Computed properties of CsBaP (P4/nmm)

The starting structure is a calculated one from the Alexandria database (agm003132331).

How was it computed?
r2SCAN: meta-GGA DFT (VASP), gave the structure
HSE06: hybrid DFT (VASP), at the r2SCAN geometry

Computing times, on virtual CPUs of a shared Intel Xeon server
Method | k-points | One run
r2SCAN (VASP) | 5×5×3 | not given
r2SCAN+D3(BJ) (GPAW) | 5×5×3 | 1.7 min on 2 CPUs
r2SCAN0 (VASP) | 3×3×2 | not given
HSE06 (VASP) | 3×3×2 | not given
One run is the wall time to compute the 6-atom cell from scratch, at fixed geometry with those k-points, plus any analysis of its bands, orbitals and charges, which differs between methods.

The formation energy's elemental references include orthorhombic P. A mobility here is the drift mobility that phonons alone allow, with no impurities, defects or alloy disorder; a Hall mobility can be 0.6 to 2 times that. It is from the Boltzmann equation at the r2SCAN geometry, with bands fitted to a separate HSE06 run and spin–orbit coupling added. The phonons and couplings are PBEsol's, as the program for them takes no meta-GGA. The phonons are adjusted to match the speeds of sound and zone-centre vibrations of r2SCAN (VASP), and PBEsol's permittivity is lowered by a rule tuned to measured ones. In tests with r2SCAN the mobility was 0.7 to 1.2 times the highest measured one for the purest crystals (Si, Ge, GaAs and InP). Across 33 crystals this ratio was typically 1.3, as it was with PBEsol, and between 0.8 and 5 in four cases out of five. A change of under about 10% can be numerical.

Where are the atoms?
The crystal is tetragonal, P4/nmm (No. 129, origin choice 1), with a = 5.678 Å, c = 8.130 Å. Its sites are P 2c (1/2, 0, 0.303); Cs 2a (0, 0, 0); Ba 2b (0, 0, 1/2).

What does the calculation predict?
Method | Band gap (eV) | Formation energy (eV/atom) | Volume per atom (Å³) | Electron mobility at 300 K (mean over directions), in cm²/(V s)
r2SCAN | 1.19 | −0.850 | 43.69 | 127
HSE06 | 1.51 | n/a | n/a | n/a

In r2SCAN the gap is nearly direct; the valence edge is mainly P p; the conduction edge is mainly P s and Cs s. r2SCAN0 typically makes a semiconductor's gap 0.7 eV too wide. The hybrid r2SCAN0 in the program VASP disagrees on the band gap, giving 2.28 eV. All-electron LDA in the program FLEUR disagrees on the band gap, giving 0.67 eV.

What is known of its stability?
At 0 K, r2SCAN finds no imaginary vibration at the zone centre.